Relaxed structures: Hf2Zr3N4

In Hf2Zr3N4, every Zr atom was replaced by Nb, Mo or Ta. Each began in the structure of Hf2Zr3N4, and the atoms and the lattice relaxed within its symmetry.

Hf2Zr3N4 (P-3m1), relaxed in TPSS (VASP):
{"group": "P-3m1", "cell": {"a": 3.225, "c": 13.213}, "sites": [["Hf", "2d", "1/3", "2/3", 0.2016], ["N", "2c", 0, 0, 0.2961], ["N", "2d", "1/3", "2/3", 0.8955], ["Zr", "1a", 0, 0, 0], ["Zr", "2d", "1/3", "2/3", 0.6]]}

Hf2Nb3N4 (P-3m1), unstable to distortion according to a learned potential, relaxed in PBEsol (GPAW):
{"group": "P-3m1", "cell": {"a": 3.119, "c": 12.685}, "sites": [["Hf", "2d", "1/3", "2/3", 0.2047], ["N", "2c", 0, 0, 0.3072], ["N", "2d", "1/3", "2/3", 0.8966], ["Nb", "1a", 0, 0, 0], ["Nb", "2d", "1/3", "2/3", 0.5966]]}

Hf2Nb3N4 (P-3m1), unstable to distortion according to a learned potential, relaxed in r2SCAN-L (VASP):
{"group": "P-3m1", "cell": {"a": 3.136, "c": 12.841}, "sites": [["Hf", "2d", "1/3", "2/3", 0.2043], ["N", "2c", 0, 0, 0.3038], ["N", "2d", "1/3", "2/3", 0.8931], ["Nb", "1a", 0, 0, 0], ["Nb", "2d", "1/3", "2/3", 0.5962]]}

Hf2Mo3N4 (P-3m1), unstable to distortion according to a learned potential, relaxed in PBEsol (GPAW):
{"group": "P-3m1", "cell": {"a": 3.091, "c": 12.326}, "sites": [["Hf", "2d", "1/3", "2/3", 0.2088], ["Mo", "1a", 0, 0, 0], ["Mo", "2d", "1/3", "2/3", 0.596], ["N", "2c", 0, 0, 0.313], ["N", "2d", "1/3", "2/3", 0.8957]]}

Hf2Mo3N4 (P-3m1), unstable to distortion according to a learned potential, relaxed in r2SCAN-L (VASP):
{"group": "P-3m1", "cell": {"a": 3.113, "c": 12.465}, "sites": [["Hf", "2d", "1/3", "2/3", 0.2086], ["Mo", "1a", 0, 0, 0], ["Mo", "2d", "1/3", "2/3", 0.5957], ["N", "2c", 0, 0, 0.3094], ["N", "2d", "1/3", "2/3", 0.8921]]}

Hf2Ta3N4 (P-3m1), unstable to distortion according to a learned potential, relaxed in PBEsol (GPAW):
{"group": "P-3m1", "cell": {"a": 3.114, "c": 12.663}, "sites": [["Hf", "2d", "1/3", "2/3", 0.205], ["N", "2c", 0, 0, 0.3089], ["N", "2d", "1/3", "2/3", 0.8983], ["Ta", "1a", 0, 0, 0], ["Ta", "2d", "1/3", "2/3", 0.5947]]}

Hf2Ta3N4 (P-3m1), unstable to distortion according to a learned potential, relaxed in TPSS (VASP):
{"group": "P-3m1", "cell": {"a": 3.129, "c": 12.755}, "sites": [["Hf", "2d", "1/3", "2/3", 0.2051], ["N", "2c", 0, 0, 0.3078], ["N", "2d", "1/3", "2/3", 0.8966], ["Ta", "1a", 0, 0, 0], ["Ta", "2d", "1/3", "2/3", 0.5944]]}

Hf2Ta3N4 (P-3m1), unstable to distortion according to a learned potential, relaxed in r2SCAN-L (VASP):
{"group": "P-3m1", "cell": {"a": 3.127, "c": 12.773}, "sites": [["Hf", "2d", "1/3", "2/3", 0.2049], ["N", "2c", 0, 0, 0.3068], ["N", "2d", "1/3", "2/3", 0.8955], ["Ta", "1a", 0, 0, 0], ["Ta", "2d", "1/3", "2/3", 0.5943]]}

Hf2Nb3N4 (P-3m1), held on the lattice of Hf2Zr3N4, relaxed in r2SCAN (VASP):
{"group": "P-3m1", "cell": {"a": 3.22, "c": 13.215}, "sites": [["Hf", "2d", "1/3", "2/3", 0.2028], ["N", "2c", 0, 0, 0.3004], ["N", "2d", "1/3", "2/3", 0.8925], ["Nb", "1a", 0, 0, 0], ["Nb", "2d", "1/3", "2/3", 0.5991]]}

Hf2Nb3N4 (P-3m1), held on the lattice of Hf2Zr3N4, relaxed in PBEsol (GPAW):
{"group": "P-3m1", "cell": {"a": 3.204, "c": 13.085}, "sites": [["Hf", "2d", "1/3", "2/3", 0.2036], ["N", "2c", 0, 0, 0.3045], ["N", "2d", "1/3", "2/3", 0.8962], ["Nb", "1a", 0, 0, 0], ["Nb", "2d", "1/3", "2/3", 0.5996]]}

Hf2Nb3N4 (P-3m1), held on the lattice of Hf2Zr3N4, relaxed in r2SCAN-L (VASP):
{"group": "P-3m1", "cell": {"a": 3.223, "c": 13.234}, "sites": [["Hf", "2d", "1/3", "2/3", 0.2031], ["N", "2c", 0, 0, 0.3006], ["N", "2d", "1/3", "2/3", 0.892], ["Nb", "1a", 0, 0, 0], ["Nb", "2d", "1/3", "2/3", 0.5986]]}
